Computed properties of Pd2PtZn2O8 (C2/m)

This crystal was built from Pd3Zn2O8 (C2/m) by replacing 33.3% of the Pd by Pt in an ordered pattern.

How was it computed?
The geometry is from r2SCAN (VASP, 520 eV cutoff) under symmetry constraints. Single-point runs followed with the hybrid HSE06 (VASP). Values from PBEsol (Quantum ESPRESSO) follow a separate relaxation.

Computing times, on virtual CPUs of a shared Intel Xeon server
Method | k-points | One run
r2SCAN (VASP) | 5×5×5 | not given
r2SCAN (GPAW) | 5×5×5 | 39 min on 8 CPUs
PBEsol (Quantum ESPRESSO) | 5×5×5 | not given
r2SCAN+rVV10 (VASP) | 5×5×5 | not given
LMBJ (VASP) | 5×5×5 | not given
HSE06 (VASP) | 3×3×3 | not given
One run is the wall time to compute the 13-atom cell from scratch, at fixed geometry with those k-points, plus any analysis of its bands, orbitals and charges, which differs between methods.

Spin-orbit coupling is left out of the properties listed below, though the crystal holds Pt.

What does the calculation predict?
Band gap (eV): r2SCAN gives 1.21, HSE06 gives 2.48, PBEsol gives 0.92
Formation energy (eV/atom): r2SCAN gives −0.892, PBEsol gives −0.775
Volume per atom (Å³): r2SCAN gives 11.42, PBEsol gives 11.34
Harmonic-mean electron mass (m_e): r2SCAN gives 1.076, PBEsol gives 1.199

In r2SCAN the gap is indirect; the valence edge is mainly O p and Pd d; the conduction edge is mainly Pd d and O p.

What is known of its stability?
At 0 K, the machine-learned potential MACE-MPA-0 finds no imaginary vibration in a supercell of 26 atoms.

Where are the atoms?
The crystal is monoclinic (C2/m). Its primitive cell in extended XYZ format, in Å:
13
Lattice="4.859 -2.9628 -0.0098 4.859 2.9628 -0.0098 -1.0578 0 5.1605" pbc="T T T"
O 0.636 0 1.905
O 8.024 0 3.236
O 3.15 0 3.158
O 5.511 0 1.983
O 5.141 -1.613 4.425
O 3.52 1.613 0.715
O 3.52 -1.613 0.715
O 5.141 1.613 4.425
Zn 1.964 0 4.695
Zn 6.697 0 0.446
Pt 0 0 0
Pd 4.33 -1.47 2.57
Pd 4.33 1.47 2.57